Relaxed structures: Ti2Nb2CN3

In Ti2Nb2CN3, every Nb atom was replaced by V, Mo or Hf. Each began in the structure of Ti2Nb2CN3, and the atoms and the lattice relaxed within its symmetry.

Ti2Nb2CN3 (Imm2), relaxed in PBEsol:
{"group": "Imm2", "cell": {"a": 4.313, "b": 4.324, "c": 8.64}, "sites": [["C", "2b", 0, 0.5, 0.495], ["N", "2a", 0, 0, 0.2445], ["N", "2a", 0, 0, 0.7544], ["N", "2b", 0, 0.5, 0.0059], ["Nb", "2a", 0, 0, 0.5], ["Nb", "2b", 0, 0.5, 0.7453], ["Ti", "2a", 0, 0, 0], ["Ti", "2b", 0, 0.5, 0.2549]]}

Ti2V2CN3 (Imm2), relaxed in PBEsol:
{"group": "Imm2", "cell": {"a": 4.141, "b": 4.164, "c": 8.325}, "sites": [["C", "2b", 0, 0.5, 0.9983], ["N", "2a", 0, 0, 0.2498], ["N", "2a", 0, 0, 0.7489], ["N", "2b", 0, 0.5, 0.5007], ["Ti", "2a", 0, 0, 0.0005], ["Ti", "2b", 0, 0.5, 0.2464], ["V", "2a", 0, 0, 0.4957], ["V", "2b", 0, 0.5, 0.7597]]}

Ti2Mo2CN3 (Imm2), unstable to distortion according to a learned potential, relaxed in r2SCAN:
{"group": "Imm2", "cell": {"a": 4.261, "b": 4.298, "c": 8.669}, "sites": [["C", "2b", 0, 0.5, 0.007], ["Mo", "2a", 0, 0, 0.4931], ["Mo", "2b", 0, 0.5, 0.7706], ["N", "2a", 0, 0, 0.2393], ["N", "2a", 0, 0, 0.7504], ["N", "2b", 0, 0.5, 0.4937], ["Ti", "2a", 0, 0, 0.0005], ["Ti", "2b", 0, 0.5, 0.2454]]}

Ti2Mo2CN3 (Imm2), unstable to distortion according to a learned potential, relaxed in PBEsol:
{"group": "Imm2", "cell": {"a": 4.241, "b": 4.265, "c": 8.58}, "sites": [["C", "2b", 0, 0.5, 0.0063], ["Mo", "2a", 0, 0, 0.4943], ["Mo", "2b", 0, 0.5, 0.7669], ["N", "2a", 0, 0, 0.2406], ["N", "2a", 0, 0, 0.75], ["N", "2b", 0, 0.5, 0.4955], ["Ti", "2a", 0, 0, 0.9996], ["Ti", "2b", 0, 0.5, 0.2468]]}

Ti2Hf2CN3 (Imm2), relaxed in PBEsol:
{"group": "Imm2", "cell": {"a": 4.379, "b": 4.415, "c": 8.8}, "sites": [["C", "2b", 0, 0.5, 0.4958], ["Hf", "2a", 0, 0, 0.5], ["Hf", "2b", 0, 0.5, 0.7466], ["N", "2a", 0, 0, 0.2479], ["N", "2a", 0, 0, 0.7527], ["N", "2b", 0, 0.5, 0.0023], ["Ti", "2a", 0, 0, 0.9981], ["Ti", "2b", 0, 0.5, 0.2565]]}

Ti2Hf2CN3 (Imm2), held on the lattice of Ti2Nb2CN3, relaxed in r2SCAN:
{"group": "Imm2", "cell": {"a": 4.342, "b": 4.354, "c": 8.706}, "sites": [["C", "2b", 0, 0.5, 0.4959], ["Hf", "2a", 0, 0, 0.4997], ["Hf", "2b", 0, 0.5, 0.7463], ["N", "2a", 0, 0, 0.2475], ["N", "2a", 0, 0, 0.7528], ["N", "2b", 0, 0.5, 0.0026], ["Ti", "2a", 0, 0, 0.9987], ["Ti", "2b", 0, 0.5, 0.2566]]}

Ti2Hf2CN3 (Imm2), held on the lattice of Ti2Nb2CN3, relaxed in PBEsol:
{"group": "Imm2", "cell": {"a": 4.313, "b": 4.324, "c": 8.639}, "sites": [["C", "2b", 0, 0.5, 0.4952], ["Hf", "2a", 0, 0, 0.4999], ["Hf", "2b", 0, 0.5, 0.7475], ["N", "2a", 0, 0, 0.2467], ["N", "2a", 0, 0, 0.7534], ["N", "2b", 0, 0.5, 0.0036], ["Ti", "2a", 0, 0, 0.9988], ["Ti", "2b", 0, 0.5, 0.255]]}
